Crystal record: Fe3Co2NiSn6 (Cmmm)

This crystal was derived from FeCoSn2 (P6/mmm; itself made from FeSn by substitution) by replacing 33.3% of the Co by Ni in an ordered pattern.

We optimised the atoms and lattice with plane-wave PBE in Quantum ESPRESSO, keeping the symmetry. We then ran LDA (VASP) on the result. For comparison we relaxed it with the machine-learned potential MACE-MPA-0.

Computing times, on virtual CPUs of a shared server
Method | k-points | One run
PBE (Quantum ESPRESSO) | 7×7×4 | 8.2 min on 16 CPUs
LDA (VASP) | 7×7×4 | not given
MACE-MPA-0 | n/a | under 1 s on 1 CPU
One run is the wall time to compute the 12-atom cell from scratch, at fixed geometry with those k-points, plus any analysis of its bands, orbitals and charges, which differs between methods.

The density of states is a broadened average over interpolated bands, and can be 20% or more from the value at the Fermi level itself. The spins were started parallel, and another order may lie lower.

Formation energy (eV/atom): PBE gives −0.064, MACE-MPA-0 gives −0.076
Spin moment per atom (μB): PBE gives 0.51, LDA gives 0.42
Volume per atom (Å³): PBE gives 17.76, MACE-MPA-0 gives 17.49
Bulk modulus (GPa): MACE-MPA-0 gives 116
Density of states within 0.4 eV of E_F (states/eV per atom): PBE gives 0.73, LDA gives 0.84

It has no band gap in PBE, and the states at the Fermi level are mainly Fe d and Co d. Local-orbital LDA in the program CP2K has no result, as it didn't converge within the allowed steps.

At 0 K, MACE-MPA-0 finds no imaginary vibration in a supercell of 48 atoms.

The crystal is orthorhombic (Cmmm). Its primitive cell in extended XYZ format, in Å:
12
Lattice="-2.6088 4.5875 0 -2.6685 -4.622 0 0 0 8.7702" pbc="T T T"
Fe -1.334 -2.311 0
Fe -1.304 2.294 0
Fe -2.639 -0.017 0
Ni -1.334 -2.311 4.385
Co -1.304 2.294 4.385
Co -2.639 -0.017 4.385
Sn 0 0 0
Sn -2.61 1.507 2.249
Sn -2.667 -1.541 2.249
Sn 0 0 4.385
Sn -2.61 1.507 6.522
Sn -2.667 -1.541 6.522